Relaxed structures: Fe13Ge3

In Fe13Ge3, one Fe atom in 26 (site 4 of 4) was replaced by Ga, In or Sb. All runs used one cell of 32 atoms, in which the atoms and the lattice relaxed.

Ga substituting for Fe (site 4 of 4) in Fe13Ge3 (Pm-3m), 1 in 26, spin-polarized, relaxed in PBEsol:
{"group": "R3m", "cell": {"a": 8.013, "c": 19.524}, "sites": [["Fe", "3a", 0, 0, 0.2515], ["Fe", "3a", 0, 0, 0.3709], ["Fe", "3a", 0, 0, 0.5], ["Fe", "3a", 0, 0, 0.6258], ["Fe", "3a", 0, 0, 0.7494], ["Fe", "3a", 0, 0, 0.874], ["Fe", "3a", 0, 0, 0.9991], ["Fe", "9b", 0.0032, 0.5016, 0.8743], ["Fe", "9b", 0.0069, 0.5035, 0.501], ["Fe", "9b", 0.1669, 0.3338, 0.7103], ["Fe", "9b", 0.1681, 0.3362, 0.9586], ["Fe", "9b", 0.1681, 0.3362, 0.3326], ["Fe", "9b", 0.1684, 0.3369, 0.4578], ["Ga", "3a", 0, 0, 0.1292], ["Ge", "9b", 0.0006, 0.5003, 0.2505], ["Ge", "9b", 0.1747, 0.3494, 0.0815]]}

Ga substituting for Fe (site 4 of 4) in Fe13Ge3 (Pm-3m), 1 in 26, spin-polarized, relaxed in r2SCAN (doubtful):
{"group": "R3m", "cell": {"a": 8.19, "c": 19.991}, "sites": [["Fe", "3a", 0, 0, 0.2512], ["Fe", "3a", 0, 0, 0.37], ["Fe", "3a", 0, 0, 0.4995], ["Fe", "3a", 0, 0, 0.6274], ["Fe", "3a", 0, 0, 0.7498], ["Fe", "3a", 0, 0, 0.8751], ["Fe", "3a", 0, 0, 0.9994], ["Fe", "9b", 0.0036, 0.5018, 0.377], ["Fe", "9b", 0.0041, 0.5021, 0.8745], ["Fe", "9b", 0.007, 0.5035, 0.5016], ["Fe", "9b", 0.1672, 0.3344, 0.3325], ["Fe", "9b", 0.1678, 0.3355, 0.958], ["Fe", "9b", 0.1694, 0.3388, 0.4576], ["Ga", "3a", 0, 0, 0.1297], ["Ge", "9b", 0.0044, 0.5022, 0.2505], ["Ge", "9b", 0.1743, 0.3487, 0.081]]}

In substituting for Fe (site 4 of 4) in Fe13Ge3 (Pm-3m), 1 in 26, spin-polarized, relaxed in PBEsol:
{"group": "R3m", "cell": {"a": 8.065, "c": 19.668}, "sites": [["Fe", "3a", 0, 0, 0.2539], ["Fe", "3a", 0, 0, 0.37], ["Fe", "3a", 0, 0, 0.5002], ["Fe", "3a", 0, 0, 0.6258], ["Fe", "3a", 0, 0, 0.7489], ["Fe", "3a", 0, 0, 0.8735], ["Fe", "3a", 0, 0, 0.9941], ["Fe", "9b", 0.0003, 0.5001, 0.3769], ["Fe", "9b", 0.0013, 0.5006, 0.8748], ["Fe", "9b", 0.0151, 0.5075, 0.5024], ["Fe", "9b", 0.168, 0.336, 0.9589], ["Fe", "9b", 0.1685, 0.3371, 0.3327], ["Fe", "9b", 0.1689, 0.3378, 0.4581], ["Ge", "9b", 0.0013, 0.5007, 0.2508], ["Ge", "9b", 0.1797, 0.3593, 0.0809], ["In", "3a", 0, 0, 0.1267]]}

In substituting for Fe (site 4 of 4) in Fe13Ge3 (Pm-3m), 1 in 26, spin-polarized, relaxed in r2SCAN (doubtful):
{"group": "R3m", "cell": {"a": 8.238, "c": 20.145}, "sites": [["Fe", "3a", 0, 0, 0.2533], ["Fe", "3a", 0, 0, 0.3691], ["Fe", "3a", 0, 0, 0.4994], ["Fe", "3a", 0, 0, 0.627], ["Fe", "3a", 0, 0, 0.7492], ["Fe", "3a", 0, 0, 0.8749], ["Fe", "3a", 0, 0, 0.9952], ["Fe", "9b", 0.002, 0.501, 0.875], ["Fe", "9b", 0.0037, 0.5019, 0.3774], ["Fe", "9b", 0.0144, 0.5072, 0.5032], ["Fe", "9b", 0.1676, 0.3352, 0.3325], ["Fe", "9b", 0.1678, 0.3355, 0.9579], ["Fe", "9b", 0.17, 0.34, 0.458], ["Ge", "9b", 0.0033, 0.5017, 0.2511], ["Ge", "9b", 0.1799, 0.3599, 0.0799], ["In", "3a", 0, 0, 0.1269]]}

Sb substituting for Fe (site 4 of 4) in Fe13Ge3 (Pm-3m), 1 in 26, spin-polarized, relaxed in PBEsol:
{"group": "R3m", "cell": {"a": 8.088, "c": 19.631}, "sites": [["Fe", "3a", 0, 0, 0.2526], ["Fe", "3a", 0, 0, 0.3671], ["Fe", "3a", 0, 0, 0.5004], ["Fe", "3a", 0, 0, 0.6256], ["Fe", "3a", 0, 0, 0.7497], ["Fe", "3a", 0, 0, 0.8742], ["Fe", "3a", 0, 0, 0.9966], ["Fe", "9b", 0.0134, 0.5067, 0.5026], ["Fe", "9b", 0.1668, 0.3336, 0.7108], ["Fe", "9b", 0.1671, 0.3342, 0.2075], ["Fe", "9b", 0.1679, 0.3359, 0.959], ["Fe", "9b", 0.1694, 0.3387, 0.4583], ["Fe", "9b", 0.1694, 0.3389, 0.3324], ["Ge", "9b", 0, 0.5, 0.2511], ["Ge", "9b", 0.1837, 0.3674, 0.0803], ["Sb", "3a", 0, 0, 0.1275]]}

Sb substituting for Fe (site 4 of 4) in Fe13Ge3 (Pm-3m), 1 in 26, spin-polarized, relaxed in r2SCAN (doubtful):
{"group": "R3m", "cell": {"a": 8.265, "c": 20.144}, "sites": [["Fe", "3a", 0, 0, 0.2528], ["Fe", "3a", 0, 0, 0.3665], ["Fe", "3a", 0, 0, 0.4993], ["Fe", "3a", 0, 0, 0.6265], ["Fe", "3a", 0, 0, 0.7497], ["Fe", "3a", 0, 0, 0.8758], ["Fe", "3a", 0, 0, 0.9972], ["Fe", "9b", 0.0006, 0.5003, 0.8746], ["Fe", "9b", 0.0024, 0.5012, 0.378], ["Fe", "9b", 0.0136, 0.5068, 0.5033], ["Fe", "9b", 0.1673, 0.3346, 0.9582], ["Fe", "9b", 0.1684, 0.3369, 0.3321], ["Fe", "9b", 0.1703, 0.3405, 0.4581], ["Ge", "9b", 0.0041, 0.502, 0.2513], ["Ge", "9b", 0.1844, 0.3687, 0.0791], ["Sb", "3a", 0, 0, 0.1282]]}
